Relaxed structures: Ti3Ni2Au3

In Ti3Ni2Au3, every Au atom was replaced by Zn or Ag. Each began in the structure of Ti3Ni2Au3, and the atoms and the lattice relaxed within its symmetry.

Ti3Ni2Au3 (P-62m), relaxed in optPBE-vdW (VASP):
{"group": "P-62m", "cell": {"a": 6.845, "c": 3.093}, "sites": [["Au", "3g", 0, 0.7555, 0.5], ["Ni", "2d", "1/3", "2/3", 0.5], ["Ti", "3f", 0, 0.4139, 0]]}

Ti3Ni2Au3 (P-62m), relaxed in HSE06 (our DFT code):
{"group": "P-62m", "cell": {"a": 6.803, "c": 3.013}, "sites": [["Au", "3g", 0, 0.7545, 0.5], ["Ni", "2d", "1/3", "2/3", 0.5], ["Ti", "3f", 0, 0.4137, 0]]}

Ti3Ni2Zn3 (P-62m), relaxed in PBEsol (our DFT code):
{"group": "P-62m", "cell": {"a": 6.556, "c": 3.009}, "sites": [["Ni", "2d", "1/3", "2/3", 0.5], ["Ti", "3f", 0, 0.4205, 0], ["Zn", "3g", 0, 0.7703, 0.5]]}

Ti3Ni2Zn3 (P-62m), relaxed in optPBE-vdW (VASP):
{"group": "P-62m", "cell": {"a": 6.677, "c": 3.053}, "sites": [["Ni", "2d", "1/3", "2/3", 0.5], ["Ti", "3f", 0, 0.4212, 0], ["Zn", "3g", 0, 0.7702, 0.5]]}

Ti3Ni2Zn3 (P-62m), relaxed in r2SCAN+rVV10 (our DFT code):
{"group": "P-62m", "cell": {"a": 6.566, "c": 3.023}, "sites": [["Ni", "2d", "1/3", "2/3", 0.5], ["Ti", "3f", 0, 0.4211, 0], ["Zn", "3g", 0, 0.7708, 0.5]]}

Ti3Ni2Zn3 (P-62m), relaxed in HSE06 (our DFT code):
{"group": "P-62m", "cell": {"a": 6.612, "c": 3.039}, "sites": [["Ni", "2d", "1/3", "2/3", 0.5], ["Ti", "3f", 0, 0.4235, 0], ["Zn", "3g", 0, 0.7696, 0.5]]}

Ti3Ni2Ag3 (P-62m), relaxed in PBEsol (our DFT code):
{"group": "P-62m", "cell": {"a": 6.884, "c": 2.902}, "sites": [["Ag", "3g", 0, 0.7658, 0.5], ["Ni", "2d", "1/3", "2/3", 0.5], ["Ti", "3f", 0, 0.4221, 0]]}

Ti3Ni2Ag3 (P-62m), relaxed in optPBE-vdW (VASP):
{"group": "P-62m", "cell": {"a": 7.012, "c": 2.949}, "sites": [["Ag", "3g", 0, 0.7664, 0.5], ["Ni", "2d", "1/3", "2/3", 0.5], ["Ti", "3f", 0, 0.4237, 0]]}

Ti3Ni2Ag3 (P-62m), relaxed in r2SCAN+rVV10 (our DFT code):
{"group": "P-62m", "cell": {"a": 6.88, "c": 2.941}, "sites": [["Ag", "3g", 0, 0.7666, 0.5], ["Ni", "2d", "1/3", "2/3", 0.5], ["Ti", "3f", 0, 0.4243, 0]]}

Ti3Ni2Ag3 (P-62m), relaxed in HSE06 (our DFT code):
{"group": "P-62m", "cell": {"a": 6.884, "c": 2.978}, "sites": [["Ag", "3g", 0, 0.7652, 0.5], ["Ni", "2d", "1/3", "2/3", 0.5], ["Ti", "3f", 0, 0.4253, 0]]}

Ti3Ni2Zn3 (P-62m), held on the lattice of Ti3Ni2Au3, relaxed in r2SCAN (our DFT code):
{"group": "P-62m", "cell": {"a": 6.765, "c": 3.067}, "sites": [["Ni", "2d", "1/3", "2/3", 0.5], ["Ti", "3f", 0, 0.4238, 0], ["Zn", "3g", 0, 0.7691, 0.5]]}

Ti3Ni2Zn3 (P-62m), held on the lattice of Ti3Ni2Au3, relaxed in PBEsol (our DFT code):
{"group": "P-62m", "cell": {"a": 6.723, "c": 3.044}, "sites": [["Ni", "2d", "1/3", "2/3", 0.5], ["Ti", "3f", 0, 0.4228, 0], ["Zn", "3g", 0, 0.7688, 0.5]]}

Ti3Ni2Zn3 (P-62m), held on the lattice of Ti3Ni2Au3, relaxed in optPBE-vdW (VASP):
{"group": "P-62m", "cell": {"a": 6.845, "c": 3.093}, "sites": [["Ni", "2d", "1/3", "2/3", 0.5], ["Ti", "3f", 0, 0.4236, 0], ["Zn", "3g", 0, 0.7686, 0.5]]}

Ti3Ni2Zn3 (P-62m), held on the lattice of Ti3Ni2Au3, relaxed in r2SCAN+rVV10 (our DFT code):
{"group": "P-62m", "cell": {"a": 6.743, "c": 3.051}, "sites": [["Ni", "2d", "1/3", "2/3", 0.5], ["Ti", "3f", 0, 0.4234, 0], ["Zn", "3g", 0, 0.7696, 0.5]]}

Ti3Ni2Zn3 (P-62m), held on the lattice of Ti3Ni2Au3, relaxed in HSE06 (our DFT code):
{"group": "P-62m", "cell": {"a": 6.802, "c": 3.013}, "sites": [["Ni", "2d", "1/3", "2/3", 0.5], ["Ti", "3f", 0, 0.4259, 0], ["Zn", "3g", 0, 0.7694, 0.5]]}
